Computed properties of BaGeO (R-3m)

BaGeO was built from BaGeF (R-3m) by replacing F by O.

The geometry is from r2SCAN (our DFT code, 500 eV cutoff) under symmetry constraints. Values from the hybrid HSE06 (our DFT code), PBEsol (our DFT code) and the hybrid HSE12s (our DFT code) follow a separate relaxation.

Computing times, on virtual CPUs of a shared AMD EPYC server
Method | k-points | One run
r2SCAN (our DFT code) | 10×10×10 | 84 s on 1 CPU
r2SCAN (VASP) | 10×10×10 | not given
PBEsol (our DFT code) | 10×10×10 | 71 s on 1 CPU
r2SCAN (our DFT code, second run) | 10×10×10 | 4 min on 2 CPUs
HSE06 (our DFT code) | 8×8×8 | 60 s on 8 CPUs
HSE12s (our DFT code) | 8×8×8 | 58 s on 8 CPUs
One run is the wall time to compute the 6-atom cell from scratch, at fixed geometry with those k-points, plus any analysis of its bands, orbitals and charges, which differs between methods.

HSE06 tends to make a metal's bands too wide and its moments too large, so a GGA is often nearer to measurement. HSE12s tends to make a metal's bands too wide and its moments too large, so a GGA is often nearer to measurement. HSE12s is a refit of the screened hybrid HSE06, with more exact exchange of half the range. The density of states is a broadened average over interpolated bands, and can be 20% or more from the value at the Fermi level itself.

The crystal is trigonal (R-3m). Its primitive cell in fractional coordinates:
a, b, c = 4.205, 4.205, 10.351 Å; α, β, γ = 90°, 101.72°, 120°
O 0.4035 0.2018 0.6053
O 0.5965 0.7982 0.3947
Ge 0.6873 0.3437 0.031
Ge 0.3127 0.6563 0.969
Ba 0.231 0.1155 0.3466
Ba 0.769 0.8845 0.6534

At 0 K, PBEsol finds no imaginary vibration in a supercell of 384 atoms.

Property | Method and value
Formation energy (eV/atom) | r2SCAN gives −1.563, HSE06 gives −1.409, PBEsol gives −1.495
Volume per atom (Å³) | r2SCAN gives 25.68, HSE06 gives 27.40, PBEsol gives 24.46, HSE12s gives 27.42
Bulk modulus (GPa) | PBEsol gives 27
Density of states at E_F (states/eV per atom) | r2SCAN gives 0.41, HSE06 gives 0.25, PBEsol gives 0.39, HSE12s gives 0.24
Shear modulus (GPa) | PBEsol gives 13
Debye temperature from elasticity (K) | PBEsol gives 183
Highest phonon at Γ (cm⁻¹) | PBEsol gives 327

It has no band gap in r2SCAN, and the states at the Fermi level are mainly O p and Ge p. It has none in HSE06 or HSE12s either. The machine-learned potential SevenNet-0 has no result, as it relaxes the crystal to another structure.